Zr3Ti3CrN7 (Cm)

Zr3Ti3CrN7 was derived from Zr3Ti3MoN7 (Cm; itself made from TiN by substitution) by replacing Mo by Cr.

VASP relaxed the cell in PBE, with PBE PAW potentials (N, Ti_sv, Cr_pv, Zr_sv), a 520 eV cutoff, Gaussian smearing of 0.1 eV. A copy was also relaxed with the machine-learned potential MACE-MPA-0.

Computing times, on virtual CPUs of a shared server
Method | k-points | One run
PBE (VASP) | 8×8×5 | 3.8 min on 16 CPUs
r2SCAN (VASP) | 8×8×5 | 6.8 min on 16 CPUs
MACE-MPA-0 | n/a | under 1 s on 1 CPU
One run is the wall time to compute the 14-atom cell from scratch, at fixed geometry with those k-points, plus any analysis of its bands, orbitals and charges, which differs between methods.

The density of states is a broadened average over interpolated bands, and can be 20% or more from the value at the Fermi level itself. The spins were started parallel, and another order may lie lower.

Property | Method and value
Formation energy (eV/atom) | PBE gives −1.502, MACE-MPA-0 gives −1.514
Spin moment per atom (μB) | PBE gives 0.17
Volume per atom (Å³) | PBE gives 10.73, MACE-MPA-0 gives 10.70
Bulk modulus (GPa) | MACE-MPA-0 gives 235
Density of states within 0.4 eV of E_F (states/eV per atom) | PBE gives 0.41

It has no band gap in PBE.

At 0 K, MACE-MPA-0 finds no imaginary vibration in a supercell of 56 atoms.

data_Zr3Ti3CrN7
_symmetry_space_group_name_H-M 'Cm'
_symmetry_Int_Tables_number 8
_cell_length_a 9.825
_cell_length_b 4.43
_cell_length_c 6.977
_cell_angle_alpha 90
_cell_angle_beta 98.52
_cell_angle_gamma 90
loop_
_atom_site_label
_atom_site_fract_x
_atom_site_fract_y
_atom_site_fract_z
N1 0.7808 0 0.8575
N2 0.506 0 0.0046
N3 0.2209 0 0.1453
N4 0.9204 0 0.2896
N5 0.6431 0 0.4252
N6 0.3639 0 0.5676
N7 0.0652 0 0.7115
Ti1 0.423 0 0.2905
Ti2 0.8626 0 0.5646
Ti3 0.5673 0 0.7091
Zr1 0.0024 0 0.0052
Zr2 0.1458 0 0.429
Zr3 0.2843 0 0.8543
Cr1 0.7143 0 0.146